Orthorhombic InBNP from first principles

InBNP was derived from InGaNP (Pmm2; itself made from GaAlN2 by substitution) by replacing Ga by B.

Method
The geometry is from PBEsol (VASP, 520 eV cutoff) under symmetry constraints. Values from the machine-learned potential SevenNet-l3i5 follow a separate relaxation.

Computing times, on virtual CPUs of a shared server
Method | k-points | One run
PBEsol (VASP) | 10×10×7 | 56 s on 1 CPU
SevenNet-l3i5 | n/a | under 1 s on 1 CPU
One run is the wall time to compute the 4-atom cell from scratch, at fixed geometry with those k-points, plus any analysis of its bands, orbitals and charges, which differs between methods.

The cell's proportions changed by 66% as it relaxed. A machine-learned potential finds that this structure, once disturbed, distorts and gains at least 245 meV per atom. The density of states is a broadened average over interpolated bands, and can be 20% or more from the value at the Fermi level itself. The formation energy's elemental references include orthorhombic P. The Fermi velocity is from interpolated bands, which at times puts it 10 to 20% too low.

Properties
Formation energy (eV/atom): PBEsol gives −0.037, SevenNet-l3i5 gives −0.167
Volume per atom (Å³): PBEsol gives 14.11, SevenNet-l3i5 gives 14.01
Density of states at E_F (states/eV per atom): PBEsol gives 0.52
Mean Fermi velocity (10⁵ m/s): PBEsol gives 4.1

It has no band gap in PBEsol.

Stability
At 0 K, SevenNet-l3i5 finds almost no stiffness against one strain.

Structure
The crystal is orthorhombic (Pmm2). Its primitive cell in JSON:
{"lattice_angstrom": [[0.0, 2.6177, 0.0], [3.4282, 0.0, 0.0], [0.0, 0.0, -6.2907]], "species": ["N", "P", "B", "In"], "fractional": [[0.5, 0.0, 0.8278], [0.0, 0.5, 0.1387], [0.0, 0.0, 0.9473], [0.5, 0.5, 0.5862]]}